Relaxed structures: TaNbCN

In TaNbCN, one N atom in 9 was replaced by B, O or S. All runs used one cell of 36 atoms, in which the atoms and the lattice relaxed.

TaNbCN (P3m1), relaxed in PBEsol (VASP):
{"group": "P3m1", "cell": {"a": 2.979, "c": 5.701}, "sites": [["C", "1c", "2/3", "1/3", 0.4992], ["N", "1c", "2/3", "1/3", 0.0011], ["Nb", "1b", "1/3", "2/3", 0.7476], ["Ta", "1b", "1/3", "2/3", 0.2521]]}

B substituting for N in TaNbCN (P3m1), 1 in 9, relaxed in PBEsol (VASP):
{"group": "R3m", "cell": {"a": 8.976, "c": 17.129}, "sites": [["B", "3a", 0, 0, 0.8889], ["C", "3a", 0, 0, 0.056], ["C", "3a", 0, 0, 0.3888], ["C", "3a", 0, 0, 0.7223], ["C", "18c", 0.0011, 0.3334, 0.0559], ["N", "3a", 0, 0, 0.2222], ["N", "3a", 0, 0, 0.5551], ["N", "18c", 0.0035, 0.3348, 0.2218], ["Nb", "9b", 0.2202, 0.4404, 0.6395], ["Nb", "9b", 0.2209, 0.1104, 0.6395], ["Nb", "9b", 0.2218, 0.4436, 0.9732], ["Ta", "9b", 0.2198, 0.4397, 0.4714], ["Ta", "9b", 0.2209, 0.1105, 0.1382], ["Ta", "9b", 0.2218, 0.1109, 0.4717]]}

O substituting for N in TaNbCN (P3m1), 1 in 9, relaxed in PBEsol (VASP):
{"group": "R3m", "cell": {"a": 8.928, "c": 17.144}, "sites": [["C", "3a", 0, 0, 0.0555], ["C", "3a", 0, 0, 0.389], ["C", "3a", 0, 0, 0.723], ["C", "18c", 0.0004, 0.3334, 0.3891], ["N", "3a", 0, 0, 0.2219], ["N", "3a", 0, 0, 0.5551], ["N", "18c", 0.0014, 0.3343, 0.5552], ["Nb", "9b", 0.221, 0.442, 0.6408], ["Nb", "9b", 0.2219, 0.1109, 0.6395], ["Nb", "9b", 0.2222, 0.1111, 0.3063], ["O", "3a", 0, 0, 0.8885], ["Ta", "9b", 0.221, 0.442, 0.4704], ["Ta", "9b", 0.222, 0.111, 0.4716], ["Ta", "9b", 0.2222, 0.4444, 0.8051]]}

S substituting for N in TaNbCN (P3m1), 1 in 9, relaxed in PBEsol (VASP):
{"group": "R3m", "cell": {"a": 8.997, "c": 17.274}, "sites": [["C", "3a", 0, 0, 0.0577], ["C", "3a", 0, 0, 0.3888], ["C", "3a", 0, 0, 0.721], ["C", "18c", 0.0025, 0.3344, 0.0558], ["N", "3a", 0, 0, 0.2222], ["N", "3a", 0, 0, 0.5547], ["N", "18c", 0.0025, 0.3343, 0.2217], ["Nb", "9b", 0.2163, 0.4325, 0.6433], ["Nb", "9b", 0.2216, 0.1108, 0.3064], ["Nb", "9b", 0.2217, 0.1108, 0.6386], ["S", "3a", 0, 0, 0.8896], ["Ta", "9b", 0.2166, 0.4331, 0.4678], ["Ta", "9b", 0.2212, 0.1106, 0.1393], ["Ta", "9b", 0.2216, 0.1108, 0.4716]]}

S substituting for N in TaNbCN (P3m1), 1 in 9, relaxed in r2SCAN (VASP):
{"group": "R3m", "cell": {"a": 9.062, "c": 17.366}, "sites": [["C", "3a", 0, 0, 0.2778], ["C", "3a", 0, 0, 0.6084], ["C", "3a", 0, 0, 0.9457], ["C", "18c", 0.001, 0.3357, 0.944], ["N", "3a", 0, 0, 0.1123], ["N", "3a", 0, 0, 0.4445], ["N", "18c", 0.001, 0.336, 0.7786], ["Nb", "9b", 0.0989, 0.5495, 0.3563], ["Nb", "9b", 0.1107, 0.2214, 0.0278], ["Nb", "9b", 0.1107, 0.2214, 0.3599], ["S", "3a", 0, 0, 0.7773], ["Ta", "9b", 0.0993, 0.5496, 0.5326], ["Ta", "9b", 0.1103, 0.2207, 0.5275], ["Ta", "9b", 0.1108, 0.2215, 0.1953]]}
